Relaxed structures: Fe2O3

The outermost plane of Fe on both faces of a (100) film of Fe2O3 was replaced by Al, V or Co. The film has 30 atoms in its cell. They relaxed, at the in-plane lattice that an earlier step gave it.

A (100) film of Fe2O3, about 10 Å thick, spin-polarized, relaxed in PBEsol:
30
Lattice="4.8044 0 0 0 4.9266 0 0 0 22.0352" pbc="T T F"
O 4.35 0.684 6.475
O 0.455 3.147 6.475
Fe 3.681 2.331 6.821
Fe 1.123 4.794 6.821
O 2.119 1.312 7.385
O 2.685 3.775 7.385
Fe 3.653 0.253 8.22
Fe 1.151 2.716 8.22
O 4.295 2.015 8.728
O 0.51 4.478 8.728
O 1.886 1.97 9.887
O 2.918 4.433 9.887
Fe 1.212 0.191 10.323
Fe 3.592 2.655 10.323
O 4.529 1.232 11.018
O 0.275 3.695 11.018
Fe 1.212 2.272 11.712
Fe 3.592 4.735 11.712
O 1.886 0.494 12.148
O 2.918 2.957 12.148
O 4.295 0.449 13.307
O 0.51 2.912 13.307
Fe 3.653 2.211 13.815
Fe 1.151 4.674 13.815
O 2.119 1.152 14.65
O 2.685 3.615 14.65
Fe 3.681 0.132 15.214
Fe 1.123 2.596 15.214
O 4.35 1.78 15.561
O 0.455 4.243 15.561

A (100) film of Fe2O3, about 10 Å thick, spin-polarized, relaxed in r2SCAN (doubtful):
30
Lattice="4.8044 0 0 0 4.9266 0 0 0 22.0352" pbc="T T F"
O 4.435 0.865 6.121
O 0.37 3.328 6.121
Fe 3.676 2.421 6.525
Fe 1.129 4.885 6.525
O 2.112 1.439 7.045
O 2.692 3.903 7.045
Fe 3.641 0.274 8.141
Fe 1.163 2.737 8.141
O 4.176 2.154 8.582
O 0.629 4.617 8.582
O 1.884 1.943 9.905
O 2.92 4.406 9.905
Fe 1.217 0.189 10.297
Fe 3.588 2.653 10.297
O 4.54 1.232 11.018
O 0.265 3.695 11.018
Fe 1.217 2.274 11.738
Fe 3.588 4.737 11.738
O 1.884 0.52 12.13
O 2.92 2.984 12.13
O 4.176 0.31 13.453
O 0.629 2.773 13.453
Fe 3.641 2.19 13.894
Fe 1.163 4.653 13.894
O 2.112 1.024 14.99
O 2.692 3.487 14.99
Fe 3.676 0.042 15.51
Fe 1.129 2.505 15.51
O 4.435 1.598 15.914
O 0.37 4.062 15.914

A (100) film of Fe2O3, about 10 Å thick, with Al for the outermost Fe, spin-polarized, relaxed in PBEsol:
30
Lattice="4.8044 0 0 0 4.9266 0 0 0 22.0874" pbc="T T F"
O 4.356 0.712 6.539
O 0.449 3.175 6.539
Al 3.732 2.341 6.966
Al 1.072 4.804 6.966
O 2.154 1.274 7.421
O 2.65 3.737 7.421
Fe 3.604 0.213 8.29
Fe 1.2 2.676 8.29
O 4.289 2.003 8.718
O 0.516 4.467 8.718
O 1.888 1.97 9.926
O 2.916 4.433 9.926
Fe 1.209 0.188 10.342
Fe 3.595 2.651 10.342
O 4.53 1.232 11.044
O 0.275 3.695 11.044
Fe 1.209 2.276 11.746
Fe 3.595 4.739 11.746
O 1.888 0.494 12.161
O 2.916 2.957 12.161
O 4.289 0.46 13.369
O 0.516 2.923 13.369
Fe 3.604 2.251 13.798
Fe 1.2 4.714 13.798
O 2.154 1.189 14.667
O 2.65 3.653 14.667
Al 3.732 0.122 15.122
Al 1.072 2.586 15.122
O 4.356 1.751 15.548
O 0.449 4.215 15.548

A (100) film of Fe2O3, about 10 Å thick, with Al for the outermost Fe, spin-polarized, relaxed in r2SCAN (doubtful):
30
Lattice="4.8044 0 0 0 4.9266 0 0 0 22.0874" pbc="T T F"
O 4.434 0.693 6.03
O 0.371 3.156 6.03
Al 3.715 2.269 6.405
Al 1.089 4.733 6.405
O 2.173 1.226 6.792
O 2.632 3.69 6.792
Fe 3.557 0.094 7.871
Fe 1.248 2.558 7.871
O 4.181 2.038 8.258
O 0.623 4.502 8.258
O 1.852 1.953 9.675
O 2.952 4.417 9.675
Fe 1.164 0.144 10.036
Fe 3.64 2.607 10.036
O 4.541 1.232 11.044
O 0.264 3.695 11.044
Fe 1.164 2.319 12.051
Fe 3.64 4.783 12.051
O 1.852 0.51 12.413
O 2.952 2.973 12.413
O 4.181 0.425 13.829
O 0.623 2.888 13.829
Fe 3.557 2.369 14.216
Fe 1.248 4.832 14.216
O 2.173 1.237 15.295
O 2.632 3.7 15.295
Al 3.715 0.194 15.683
Al 1.089 2.657 15.683
O 4.434 1.771 16.058
O 0.371 4.234 16.058

A (100) film of Fe2O3, about 10 Å thick, with V for the outermost Fe, spin-polarized, relaxed in PBEsol:
30
Lattice="4.8044 0 0 0 4.9266 0 0 0 22.0874" pbc="T T F"
O 4.532 1.264 5.765
O 0.272 3.728 5.765
V 0.964 0.198 6.584
V 3.84 2.661 6.584
O 2.179 1.612 6.844
O 2.626 4.075 6.844
O 4.437 2.411 8.244
O 0.368 4.874 8.244
Fe 3.255 0.578 8.258
Fe 1.549 3.041 8.258
O 2.109 1.705 9.655
O 2.695 4.168 9.655
Fe 1.147 0.193 10.154
Fe 3.657 2.657 10.154
O 4.554 1.232 11.044
O 0.251 3.695 11.044
Fe 1.147 2.27 11.934
Fe 3.657 4.733 11.934
O 2.109 0.758 12.432
O 2.695 3.222 12.432
O 4.437 0.053 13.843
Fe 3.255 1.886 13.829
O 0.368 2.516 13.843
Fe 1.549 4.349 13.829
O 2.179 0.851 15.244
O 2.626 3.315 15.244
V 0.964 2.266 15.504
V 3.84 4.729 15.504
O 4.532 1.199 16.322
O 0.272 3.662 16.322

A (100) film of Fe2O3, about 10 Å thick, with V for the outermost Fe, spin-polarized, relaxed in r2SCAN (doubtful):
30
Lattice="4.8044 0 0 0 4.9266 0 0 0 22.0874" pbc="T T F"
O 4.411 1.153 5.373
O 0.393 3.617 5.373
V 0.993 0.103 6.136
V 3.811 2.566 6.136
O 2.139 1.529 6.629
O 2.665 3.992 6.629
O 4.383 2.209 7.885
O 0.421 4.672 7.885
Fe 3.324 0.41 8.053
Fe 1.481 2.873 8.053
O 2.16 1.545 9.35
O 2.645 4.008 9.35
Fe 0.951 0.102 9.836
Fe 3.853 2.565 9.836
O 4.61 1.232 11.044
O 0.194 3.695 11.044
Fe 0.951 2.361 12.252
Fe 3.853 4.825 12.252
O 2.16 0.918 12.738
O 2.645 3.382 12.738
Fe 3.324 2.054 14.035
Fe 1.481 4.517 14.035
O 4.383 0.254 14.202
O 0.421 2.718 14.202
O 2.139 0.935 15.459
O 2.665 3.398 15.459
V 0.993 2.36 15.951
V 3.811 4.824 15.951
O 4.411 1.31 16.715
O 0.393 3.773 16.715

A (100) film of Fe2O3, about 10 Å thick, with Co for the outermost Fe, spin-polarized, relaxed in PBEsol:
30
Lattice="4.8044 0 0 0 4.9266 0 0 0 22.0874" pbc="T T F"
O 4.336 0.629 6.556
O 0.468 3.092 6.556
Co 3.662 2.293 6.845
Co 1.143 4.756 6.845
O 2.119 1.288 7.44
O 2.685 3.751 7.44
Fe 3.619 0.26 8.243
Fe 1.185 2.723 8.243
O 4.306 2.026 8.747
O 0.499 4.49 8.747
O 1.891 1.969 9.926
O 2.913 4.432 9.926
Fe 1.207 0.191 10.339
Fe 3.598 2.654 10.339
O 4.528 1.232 11.044
O 0.276 3.695 11.044
Fe 1.207 2.272 11.748
Fe 3.598 4.736 11.748
O 1.891 0.494 12.161
O 2.913 2.958 12.161
O 4.306 0.437 13.34
O 0.499 2.9 13.34
Fe 3.619 2.204 13.844
Fe 1.185 4.667 13.844
O 2.119 1.175 14.648
O 2.685 3.639 14.648
Co 3.662 0.17 15.242
Co 1.143 2.633 15.242
O 4.336 1.834 15.531
O 0.468 4.298 15.531
